Relaxed structures: Ba2MnO3

In Ba2MnO3, one Ba atom in 8 (site 2 of 2) was replaced by Rb, Sr or La. All runs used one cell of 24 atoms, in which the atoms and the lattice relaxed.

Ba2MnO3 (C2/c), spin-polarized, not the ground state, relaxed in r2SCAN:
{"group": "C2/c", "cell": {"a": 5.877, "b": 11.534, "c": 12.688, "beta": 93.43}, "sites": [["Ba", "8f", 0.2317, 0.2056, 0.349], ["Ba", "8f", 0.2379, 0.1051, 0.9248], ["Mn", "8f", 0.2232, 0.4966, 0.8364], ["O", "4e", 0, 0.0049, 0.25], ["O", "4e", 0, 0.3982, 0.25], ["O", "8f", 0.1814, 0.3271, 0.8678], ["O", "8f", 0.224, 0.0993, 0.5351]]}

Ba2MnO3 (C2/c), spin-polarized, not the ground state, relaxed in PBEsol:
{"group": "C2/c", "cell": {"a": 5.785, "b": 11.403, "c": 12.553, "beta": 93.46}, "sites": [["Ba", "8f", 0.2311, 0.2955, 0.8487], ["Ba", "8f", 0.2381, 0.3953, 0.4249], ["Mn", "8f", 0.2212, 0.0036, 0.3364], ["O", "4e", 0, 0.1039, 0.75], ["O", "4e", 0, 0.4953, 0.75], ["O", "8f", 0.1846, 0.1724, 0.3674], ["O", "8f", 0.2253, 0.4008, 0.0361]]}

Ba2MnO3 (C2/c), spin-polarized, not the ground state, relaxed in HISS:
{"group": "C2/c", "cell": {"a": 5.928, "b": 11.5, "c": 12.618, "beta": 93.47}, "sites": [["Ba", "8f", 0.2324, 0.2934, 0.8492], ["Ba", "8f", 0.2358, 0.3941, 0.4244], ["Mn", "8f", 0.2259, 0.0032, 0.3368], ["O", "4e", 0, 0.1009, 0.75], ["O", "4e", 0, 0.4919, 0.75], ["O", "8f", 0.1727, 0.1738, 0.3692], ["O", "8f", 0.2179, 0.4004, 0.0332]]}

Rb substituting for Ba (site 2 of 2) in Ba2MnO3 (C2/c), 1 in 8, spin-polarized, not the ground state, relaxed in r2SCAN:
24
Lattice="-5.7798 -0.0054 0.0089 -2.8846 5.7822 -0.0122 0.8397 0.0371 -12.7946" pbc="T T T"
O -1.887 1.14 -12.303
O -2.097 4.674 -11.384
Ba -4.94 4.57 -10.917
O -4.679 1.997 -10.279
Ba -2.003 2.402 -9.882
Mn -4.919 0.112 -9.748
O -3.766 5.798 -8.801
O -6.589 4.788 -8.647
Mn -2.43 0.071 -7.587
Rb -5.308 2.385 -7.369
O -2.463 1.938 -7.129
Ba -2.402 4.604 -6.42
O -5.329 4.839 -5.933
O -5.42 1.084 -4.874
Ba -2.414 1.242 -4.511
O -2.202 3.809 -3.795
Ba -5.33 3.418 -3.597
Mn -8.158 5.727 -3.297
O -4.063 1.17 -2.222
O -4.063 5.661 -2.228
Mn -5.749 5.722 -1.165
Ba -2.854 3.39 -0.974
O -5.988 3.774 -0.793
Ba -5.734 1.198 -0.015

Rb substituting for Ba (site 2 of 2) in Ba2MnO3 (C2/c), 1 in 8, spin-polarized, not the ground state, relaxed in PBEsol:
24
Lattice="-5.6935 -0.0031 0.0153 -2.8438 5.7215 -0.0065 0.8415 0.0313 -12.642" pbc="T T T"
O -1.858 1.12 -12.164
O -2.041 4.635 -11.236
Ba -4.841 4.524 -10.776
O -4.632 1.959 -10.145
Ba -1.942 2.36 -9.752
Mn -4.806 0.105 -9.621
O -3.683 5.729 -8.677
O -6.492 4.685 -8.545
Mn -2.416 0.071 -7.497
Rb -5.225 2.355 -7.268
O -2.431 1.917 -7.046
Ba -2.385 4.563 -6.347
O -5.226 4.781 -5.859
O -5.329 1.068 -4.8
Ba -2.374 1.226 -4.455
O -2.182 3.775 -3.738
Ba -5.243 3.399 -3.541
Mn -8.019 5.665 -3.245
O -3.999 1.188 -2.194
O -4.008 5.602 -2.202
Mn -5.679 5.665 -1.145
Ba -2.811 3.371 -0.962
O -5.876 3.747 -0.774
Ba -5.651 1.183 -0.013

Rb substituting for Ba (site 2 of 2) in Ba2MnO3 (C2/c), 1 in 8, spin-polarized, not the ground state, relaxed in HSE06:
24
Lattice="-5.8583 -0.0122 -0.0075 -2.9171 5.7668 -0.0307 0.8148 0.0608 -12.7901" pbc="T T T"
O -1.867 1.177 -12.281
O -2.2 4.661 -11.402
Ba -5.056 4.571 -10.946
O -4.676 2.038 -10.313
Ba -2.094 2.425 -9.951
Mn -5.049 0.139 -9.78
O -1.015 0.097 -8.843
O -6.65 4.841 -8.644
Mn -2.45 0.09 -7.599
Rb -5.385 2.383 -7.385
O -2.453 1.881 -7.096
Ba -2.348 4.601 -6.381
O -5.536 4.907 -6.014
O -5.579 1.084 -4.907
Ba -2.421 1.227 -4.466
O -2.136 3.768 -3.851
Ba -5.427 3.366 -3.56
Mn -8.271 5.699 -3.326
O -4.129 5.596 -2.262
O -4.132 1.191 -2.215
Mn -5.813 5.705 -1.172
Ba -2.887 3.367 -0.979
O -6.156 3.731 -0.822
Ba -5.83 1.187 -0.041

Rb substituting for Ba (site 2 of 2) in Ba2MnO3 (C2/c), 1 in 8, spin-polarized, not the ground state, relaxed in HISS:
24
Lattice="-5.8276 -0.0137 0.0003 -2.9002 5.759 -0.0257 0.8276 0.0586 -12.7687" pbc="T T T"
O -1.849 1.177 -12.249
O -2.164 4.658 -11.384
Ba -5.02 4.56 -10.92
O -4.643 2.039 -10.278
Ba -2.054 2.428 -9.923
Mn -5.015 0.138 -9.752
O -1.005 0.091 -8.817
O -6.602 4.824 -8.61
Mn -2.428 0.08 -7.579
Rb -5.352 2.373 -7.361
O -2.435 1.865 -7.084
Ba -2.341 4.58 -6.374
O -5.485 4.893 -5.995
O -5.528 1.08 -4.906
Ba -2.409 1.228 -4.453
O -2.127 3.759 -3.839
Ba -5.379 3.361 -3.555
Mn -8.223 5.691 -3.315
O -4.103 5.594 -2.257
O -4.107 1.19 -2.208
Mn -5.774 5.7 -1.159
Ba -2.879 3.364 -0.976
O -6.113 3.725 -0.814
Ba -5.79 1.193 -0.03

Sr substituting for Ba (site 2 of 2) in Ba2MnO3 (C2/c), 1 in 8, spin-polarized, not the ground state, relaxed in r2SCAN:
24
Lattice="-5.8641 -0.0031 -0.0064 -2.9291 5.7296 -0.0042 0.8176 0.0027 -12.5816" pbc="T T T"
O -1.893 1.154 -12.109
O -2.258 4.621 -11.199
Ba -4.97 4.526 -10.709
O -4.707 2.005 -9.946
Ba -2.058 2.356 -9.726
Mn -4.947 0.056 -9.564
O -6.64 4.487 -8.523
O -0.743 0.187 -8.419
Mn -2.496 0.005 -7.428
Sr -5.349 2.338 -7.256
O -2.918 1.946 -7.047
Ba -2.481 4.501 -6.34
O -5.23 4.493 -5.862
O -5.621 1.147 -5.009
Ba -2.49 1.204 -4.458
O -2.197 3.746 -3.711
Ba -5.433 3.363 -3.501
Mn -8.34 5.7 -3.362
O -4.163 1.171 -2.256
O -4.155 5.695 -2.249
Mn -5.847 5.698 -1.156
Ba -2.873 3.386 -0.983
O -6.11 3.754 -0.73
Ba -5.825 1.208 -0.019

Sr substituting for Ba (site 2 of 2) in Ba2MnO3 (C2/c), 1 in 8, spin-polarized, not the ground state, relaxed in PBEsol:
24
Lattice="-5.7761 -0.005 -0.0052 -2.8833 5.6664 -0.0038 0.8077 0.0033 -12.4477" pbc="T T T"
O -1.868 1.137 -11.99
O -2.212 4.569 -11.07
Ba -4.895 4.482 -10.594
O -4.654 1.973 -9.835
Ba -2.026 2.318 -9.622
Mn -4.864 0.053 -9.463
O -6.54 4.417 -8.431
O -0.733 0.181 -8.331
Mn -2.471 0.008 -7.349
Sr -5.269 2.304 -7.184
O -2.851 1.925 -6.978
Ba -2.441 4.457 -6.27
O -5.158 4.449 -5.807
O -5.523 1.133 -4.942
Ba -2.45 1.184 -4.411
O -2.179 3.709 -3.665
Ba -5.346 3.336 -3.458
Mn -8.2 5.634 -3.325
O -4.098 1.177 -2.23
O -4.088 5.634 -2.221
Mn -5.768 5.63 -1.143
Ba -2.831 3.359 -0.976
O -5.998 3.716 -0.727
Ba -5.736 1.187 -0.017

Sr substituting for Ba (site 2 of 2) in Ba2MnO3 (C2/c), 1 in 8, spin-polarized, not the ground state, relaxed in HSE06:
24
Lattice="-5.9424 0.0009 -0.0143 -2.9721 5.7175 -0.0067 0.8114 -0.0012 -12.5315" pbc="T T T"
O -1.888 1.155 -12.048
O -2.356 4.604 -11.174
Ba -5.041 4.508 -10.673
O -4.722 2.007 -9.946
Ba -2.114 2.36 -9.696
Mn -5.044 0.057 -9.541
O -6.746 4.494 -8.502
O -0.764 0.219 -8.383
Mn -2.528 0.006 -7.402
Sr -5.417 2.34 -7.218
O -3.01 1.943 -6.996
Ba -2.547 4.491 -6.323
O -5.265 4.481 -5.83
O -5.747 1.149 -5.006
Ba -2.511 1.208 -4.436
O -2.176 3.731 -3.721
Ba -5.525 3.348 -3.501
Mn -8.47 5.691 -3.357
O -4.222 1.161 -2.252
O -4.22 5.645 -2.247
Mn -5.919 5.69 -1.154
Ba -2.903 3.368 -0.976
O -6.259 3.742 -0.712
Ba -5.924 1.211 -0.033

Sr substituting for Ba (site 2 of 2) in Ba2MnO3 (C2/c), 1 in 8, spin-polarized, not the ground state, relaxed in HISS:
24
Lattice="-5.9129 0.0008 -0.0065 -2.9572 5.7133 -0.0032 0.824 -0.0003 -12.5218" pbc="T T T"
O -1.875 1.152 -12.029
O -2.319 4.602 -11.168
Ba -5.007 4.5 -10.657
O -4.691 2.009 -9.93
Ba -2.081 2.36 -9.685
Mn -5.008 0.057 -9.526
O -6.697 4.492 -8.486
O -0.747 0.217 -8.374
Mn -2.501 0.007 -7.389
Sr -5.39 2.342 -7.206
O -2.983 1.946 -6.991
Ba -2.516 4.482 -6.314
O -5.242 4.48 -5.811
O -5.702 1.147 -5.001
Ba -2.501 1.212 -4.43
O -2.167 3.725 -3.712
Ba -5.483 3.344 -3.488
Mn -8.428 5.688 -3.346
O -4.198 1.16 -2.244
O -4.197 5.64 -2.24
Mn -5.886 5.686 -1.144
Ba -2.898 3.365 -0.973
O -6.221 3.736 -0.708
Ba -5.887 1.215 -0.025

La substituting for Ba (site 2 of 2) in Ba2MnO3 (C2/c), 1 in 8, spin-polarized, not the ground state, relaxed in r2SCAN:
24
Lattice="-5.7888 -0.0409 -0.0011 -2.8552 5.7332 0.007 0.8173 -0.0112 -12.5723" pbc="T T T"
Ba -4.917 1.176 -12.541
O -1.885 1.15 -12.138
O -2.104 4.653 -11.143
Ba -4.86 4.522 -10.671
O -4.76 1.996 -9.898
Ba -2.012 2.312 -9.764
Mn -4.763 0.019 -9.453
O -6.484 4.134 -8.411
O -0.688 0.238 -8.298
Mn -2.595 0 -7.561
La -5.241 2.285 -7.295
O -2.906 1.945 -6.969
Ba -2.422 4.488 -6.323
O -5.146 4.382 -5.908
O -5.517 1.146 -5.062
Ba -2.447 1.181 -4.472
O -2.159 3.751 -3.69
Ba -5.326 3.35 -3.483
Mn -8.181 5.675 -3.361
O -4.113 1.164 -2.29
O -4.059 5.709 -2.263
Mn -5.739 5.698 -1.16
Ba -2.813 3.419 -0.959
O -5.963 3.755 -0.716

La substituting for Ba (site 2 of 2) in Ba2MnO3 (C2/c), 1 in 8, spin-polarized, not the ground state, relaxed in PBEsol:
24
Lattice="-5.7078 -0.0399 0.006 -2.8157 5.6616 0.009 0.8211 -0.0082 -12.4302" pbc="T T T"
Ba -4.829 1.156 -12.392
O -1.842 1.129 -11.999
O -2.05 4.587 -11.011
Ba -4.779 4.472 -10.54
O -4.663 1.956 -9.753
Ba -1.981 2.283 -9.648
Mn -4.7 0.013 -9.342
O -6.392 4.114 -8.329
O -0.684 0.242 -8.218
Mn -2.551 0.004 -7.455
La -5.167 2.255 -7.209
O -2.839 1.914 -6.917
Ba -2.383 4.437 -6.251
O -5.078 4.331 -5.843
O -5.424 1.133 -4.989
Ba -2.41 1.16 -4.419
O -2.142 3.708 -3.647
Ba -5.245 3.321 -3.435
Mn -8.054 5.602 -3.315
O -4.05 1.168 -2.253
O -3.994 5.642 -2.226
Mn -5.666 5.618 -1.138
Ba -2.774 3.383 -0.947
O -5.86 3.709 -0.7

La substituting for Ba (site 2 of 2) in Ba2MnO3 (C2/c), 1 in 8, spin-polarized, not the ground state, relaxed in HSE06:
24
Lattice="-5.8841 -0.0229 -0.0029 -2.92 5.7329 -0.0023 0.8267 0.0045 -12.5202" pbc="T T T"
Ba -5.022 1.223 -12.487
O -1.845 1.207 -12.097
O -2.219 4.686 -11.132
Ba -4.924 4.53 -10.652
O -4.815 2.057 -9.825
Ba -2.053 2.338 -9.743
Mn -4.805 0.04 -9.448
O -6.66 4.171 -8.336
O -0.628 0.3 -8.198
Mn -5.477 5.715 -7.556
La -5.354 2.317 -7.257
O -3.075 1.913 -6.943
Ba -2.495 4.479 -6.3
O -5.196 4.391 -5.879
O -5.675 1.171 -5.052
Ba -2.491 1.19 -4.456
O -2.145 3.75 -3.701
Ba -5.445 3.352 -3.471
Mn -8.361 5.701 -3.364
O -4.191 1.172 -2.284
O -4.165 5.674 -2.29
Mn -2.92 -0.01 -1.166
Ba -2.851 3.422 -0.972
O -6.149 3.772 -0.713

La substituting for Ba (site 2 of 2) in Ba2MnO3 (C2/c), 1 in 8, spin-polarized, not the ground state, relaxed in HISS:
24
Lattice="-5.858 -0.0202 -0.0001 -2.9097 5.7347 -0.0005 0.8291 0.0033 -12.5122" pbc="T T T"
Ba -4.994 1.229 -12.478
O -1.846 1.203 -12.084
O -2.204 4.684 -11.13
Ba -4.905 4.528 -10.645
O -4.804 2.063 -9.818
Ba -2.036 2.337 -9.738
Mn -4.779 0.037 -9.441
O -6.622 4.173 -8.326
O -0.607 0.294 -8.186
Mn -5.442 5.718 -7.546
La -5.333 2.321 -7.253
O -3.05 1.922 -6.938
Ba -2.471 4.473 -6.288
O -5.18 4.408 -5.864
O -5.639 1.175 -5.05
Ba -2.483 1.195 -4.453
O -2.14 3.751 -3.693
Ba -5.41 3.355 -3.461
Mn -8.33 5.708 -3.36
O -4.173 1.174 -2.28
O -4.15 5.673 -2.285
Mn -2.908 -0.009 -1.164
Ba -2.853 3.42 -0.973
O -6.119 3.77 -0.716
